Relaxed structures: PbCdF4

The amount of Ga in PbCdF4 was varied, by putting it in place of one Pb atom in cells of 42 and 24 atoms. In each cell the atoms and the lattice relaxed.

Ga substituting for Pb in PbCdF4 (R-3m), 14.3% Ga, relaxed in PBE (VASP):
{"group": "R-3", "cell": {"a": 10.749, "c": 20.176}, "sites": [["Cd", "3b", 0, 0, 0.5], ["Cd", "18f", 0.0696, 0.2394, 0.1657], ["F", "6c", 0, 0, 0.1792], ["F", "6c", 0, 0, 0.3464], ["F", "18f", 0.0316, 0.2743, 0.7981], ["F", "18f", 0.0488, 0.1713, 0.0513], ["F", "18f", 0.0528, 0.2534, 0.2831], ["F", "18f", 0.0912, 0.2194, 0.5542], ["Ga", "3a", 0, 0, 0], ["Pb", "18f", 0.0541, 0.2429, 0.6731]]}

Ga substituting for Pb in PbCdF4 (R-3m), 25% Ga, relaxed in PBE (VASP):
24
Lattice="-0.1878 4.5573 7.1165 -3.9653 2.279 -7.0068 -4.021 -2.0943 7.1018" pbc="T T T"
F -4.119 2.406 -3.994
Cd -2.159 1.254 -3.38
Cd -5.918 1.196 -3.342
F -2.807 1.593 -1.067
F -6.002 0.775 -0.965
F -3.715 4.781 -0.918
Pb -6.021 3.496 0.173
Pb -3.939 0.044 0.308
Pb -2.002 3.36 0.277
F -4.066 2.345 1.339
F -3.928 -0.1 2.849
F -1.858 3.428 2.812
Cd -3.832 2.229 3.712
Cd -8.015 2.462 3.789
F -5.896 1.495 4.224
F -4.215 4.395 4.151
F -2.039 1.185 4.685
F -4.009 2.352 6.378
Ga -7.905 4.575 6.89
F -4.021 -0.491 7.488
F -1.578 3.754 7.541
F -6.673 3.873 8.218
F -2.874 1.69 9.467
F -4.628 2.656 12.164
